Relaxed structures: MoS2

Biaxial strain was applied to MoS2 in the (0001) plane. Positive strain is tensile. The atoms and the rest of the lattice relaxed, so that the only stress is the imposed one.

MoS2 (R3m), -1% biaxial strain in the (0001) plane, relaxed in PBE+D3(BJ) (VASP):
{"group": "R3m", "cell": {"a": 3.12, "c": 18.055}, "sites": [["Mo", "3a", 0, 0, 0.0003], ["S", "3a", 0, 0, 0.5797], ["S", "3a", 0, 0, 0.754]]}

MoS2 (R3m), -0.5% biaxial strain in the (0001) plane, relaxed in PBE+D3(BJ) (VASP):
{"group": "R3m", "cell": {"a": 3.136, "c": 18.007}, "sites": [["Mo", "3a", 0, 0, 0.0003], ["S", "3a", 0, 0, 0.5798], ["S", "3a", 0, 0, 0.754]]}

MoS2 (R3m), +0.5% biaxial strain in the (0001) plane, relaxed in PBE+D3(BJ) (VASP):
{"group": "R3m", "cell": {"a": 3.168, "c": 17.913}, "sites": [["Mo", "3a", 0, 0, 0.9998], ["S", "3a", 0, 0, 0.2462], ["S", "3a", 0, 0, 0.4201]]}

MoS2 (R3m), +1% biaxial strain in the (0001) plane, relaxed in PBE+D3(BJ) (VASP):
{"group": "R3m", "cell": {"a": 3.183, "c": 17.866}, "sites": [["Mo", "3a", 0, 0, 0.0003], ["S", "3a", 0, 0, 0.58], ["S", "3a", 0, 0, 0.7538]]}

MoS2 (R3m), +1% biaxial strain in the (0001) plane, other dimensions held, relaxed in PBE+D3(BJ) (VASP):
{"group": "R3m", "cell": {"a": 3.183, "c": 17.961}, "sites": [["Mo", "3a", 0, 0, 0.0002], ["S", "3a", 0, 0, 0.5804], ["S", "3a", 0, 0, 0.7534]]}
